Relaxed structures: ScGaO3

A uniaxial stress strained ScGaO3 along [0001]. Positive strain is tensile. Indices refer to the conventional cell of the ordered crystal (P63/mmc). The atoms and the rest of the lattice relaxed, so that the only stress is the imposed one.

ScGaO3 (P63/mmc), unstable to distortion according to a learned potential, relaxed in PBEsol (VASP):
{"group": "P6_3/mmc", "cell": {"a": 3.289, "c": 11.732}, "sites": [["Ga", "2c", "1/3", "2/3", 0.25], ["O", "2b", 0, 0, 0.25], ["O", "4f", "1/3", "2/3", 0.0835], ["Sc", "2a", 0, 0, 0]]}

ScGaO3 (P63/mmc), unstable to distortion according to a learned potential, relaxed in PBE (GPAW):
{"group": "P6_3/mmc", "cell": {"a": 3.345, "c": 11.882}, "sites": [["Ga", "2c", "1/3", "2/3", 0.25], ["O", "2b", 0, 0, 0.25], ["O", "4f", "1/3", "2/3", 0.0821], ["Sc", "2a", 0, 0, 0]]}

ScGaO3 (P63/mmc), -2% uniaxial strain along [0001], relaxed in PBEsol (VASP):
{"group": "P6_3/mmc", "cell": {"a": 3.311, "c": 11.498}, "sites": [["Ga", "2c", "1/3", "2/3", 0.25], ["O", "2b", 0, 0, 0.25], ["O", "4f", "1/3", "2/3", 0.0826], ["Sc", "2a", 0, 0, 0]]}

ScGaO3 (P63/mmc), -1% uniaxial strain along [0001], relaxed in PBEsol (VASP):
{"group": "P6_3/mmc", "cell": {"a": 3.3, "c": 11.615}, "sites": [["Ga", "2c", "1/3", "2/3", 0.25], ["O", "2b", 0, 0, 0.25], ["O", "4f", "1/3", "2/3", 0.0831], ["Sc", "2a", 0, 0, 0]]}

ScGaO3 (P63/mmc), +1% uniaxial strain along [0001], relaxed in PBEsol (VASP):
{"group": "P6_3/mmc", "cell": {"a": 3.279, "c": 11.85}, "sites": [["Ga", "2c", "1/3", "2/3", 0.25], ["O", "2b", 0, 0, 0.25], ["O", "4f", "1/3", "2/3", 0.0839], ["Sc", "2a", 0, 0, 0]]}

ScGaO3 (P63/mmc), +2% uniaxial strain along [0001], relaxed in PBEsol (VASP):
{"group": "P6_3/mmc", "cell": {"a": 3.27, "c": 11.967}, "sites": [["Ga", "2c", "1/3", "2/3", 0.25], ["O", "2b", 0, 0, 0.25], ["O", "4f", "1/3", "2/3", 0.0842], ["Sc", "2a", 0, 0, 0]]}

ScGaO3 (P63/mmc), +2% uniaxial strain along [0001], relaxed in PBE (GPAW):
{"group": "P6_3/mmc", "cell": {"a": 3.327, "c": 12.121}, "sites": [["Ga", "2c", "1/3", "2/3", 0.25], ["O", "2b", 0, 0, 0.25], ["O", "4f", "1/3", "2/3", 0.0829], ["Sc", "2a", 0, 0, 0]]}

ScGaO3 (P63/mmc), +2% uniaxial strain along [0001], other dimensions held, relaxed in PBEsol (VASP):
{"group": "P6_3/mmc", "cell": {"a": 3.289, "c": 11.967}, "sites": [["Ga", "2c", "1/3", "2/3", 0.25], ["O", "2b", 0, 0, 0.25], ["O", "4f", "1/3", "2/3", 0.084], ["Sc", "2a", 0, 0, 0]]}
